Relaxed structures: Mo2N

One point defect at a time was put into Mo2N: Mo vacancy; Mo interstitial; C interstitial. The perfect cell has 24 atoms. Its lattice was held, and the atoms relaxed.

A neutral Mo vacancy in Mo2N (P63/mmc), 24-atom cell, relaxed in PBE (Quantum ESPRESSO):
{"group": "P3m1", "cell": {"a": 5.735, "c": 10.206}, "sites": [["Mo", "1a", 0, 0, 0.1302], ["Mo", "1c", "2/3", "1/3", 0.6079], ["Mo", "1c", "2/3", "1/3", 0.8826], ["Mo", "3d", 0.0008, 0.5004, 0.1141], ["Mo", "3d", 0.0111, 0.5056, 0.3888], ["Mo", "3d", 0.1646, 0.3292, 0.6101], ["Mo", "3d", 0.1666, 0.3331, 0.8868], ["N", "1a", 0, 0, 0.7555], ["N", "1c", "2/3", "1/3", 0.255], ["N", "3d", 0.0024, 0.5012, 0.7478], ["N", "3d", 0.1718, 0.3437, 0.2462]]}

A neutral Mo interstitial in Mo2N (P63/mmc), 24-atom cell, relaxed in PBE (Quantum ESPRESSO):
25
Lattice="5.7352 0 0 -2.8676 4.9668 0 0 0 10.2056" pbc="T T T"
Mo 2.883 1.677 1.086
Mo -1.402 4.167 1.143
Mo 0.021 1.665 1.152
Mo 1.569 4.233 1.211
N 1.479 0.861 2.495
N 4.273 0.938 2.496
N 2.945 3.262 2.494
N 0.055 3.355 2.495
Mo 0.023 1.667 3.84
Mo -1.403 4.167 3.847
Mo 1.571 4.232 3.78
Mo 2.883 1.677 3.904
Mo 0.324 3.464 5.543
Mo 1.388 0.79 6.159
Mo 4.278 0.828 6.156
Mo 2.864 3.285 6.16
N -0.106 1.221 7.599
N 2.811 1.616 7.598
Mo -0.415 3.084 7.598
N 1.38 4.095 7.597
N -1.87 4.276 7.598
Mo 1.39 0.787 9.038
Mo 4.278 0.825 9.04
Mo 2.865 3.284 9.036
Mo 0.328 3.457 9.654

A neutral C interstitial in Mo2N (P63/mmc), 24-atom cell, relaxed in PBE (Quantum ESPRESSO):
{"group": "P-3m1", "cell": {"a": 5.735, "c": 10.206}, "sites": [["C", "1b", 0, 0, 0.5], ["Mo", "2d", "1/3", "2/3", 0.6086], ["Mo", "2d", "1/3", "2/3", 0.8865], ["Mo", "6i", 0.1664, 0.3327, 0.1132], ["Mo", "6i", 0.1722, 0.3444, 0.3883], ["N", "2d", "1/3", "2/3", 0.2447], ["N", "6i", 0.1683, 0.3366, 0.7535]]}
